Relaxed structures: CuAl

In CuAl, one Cu atom in 16 was replaced by Mn or Fe. All runs used one cell of 32 atoms, in which the atoms and the lattice relaxed.

Mn substituting for Cu in CuAl (R-3m), 1 in 16, spin-polarized, relaxed in PBEsol (VASP):
{"group": "R-3m", "cell": {"a": 10.967, "c": 12.254}, "sites": [["Al", "3a", 0, 0, 0], ["Al", "9e", 0, 0.5, 0], ["Al", "18f", 0, 0.249, 0], ["Al", "18h", 0.083, 0.166, 0.6667], ["Cu", "9d", 0, 0.5, 0.5], ["Cu", "18g", 0, 0.2509, 0.5], ["Cu", "18h", 0.0829, 0.1659, 0.1662], ["Mn", "3b", 0, 0, 0.5]]}

Fe substituting for Cu in CuAl (R-3m), 1 in 16, spin-polarized, relaxed in PBEsol (VASP):
{"group": "R-3m", "cell": {"a": 10.959, "c": 12.214}, "sites": [["Al", "3b", 0, 0, 0.5], ["Al", "9d", 0, 0.5, 0.5], ["Al", "18g", 0, 0.2495, 0.5], ["Al", "18h", 0.0824, 0.1647, 0.1636], ["Cu", "9e", 0, 0.5, 0], ["Cu", "18f", 0, 0.2512, 0], ["Cu", "18h", 0.0826, 0.1652, 0.6673], ["Fe", "3a", 0, 0, 0]]}
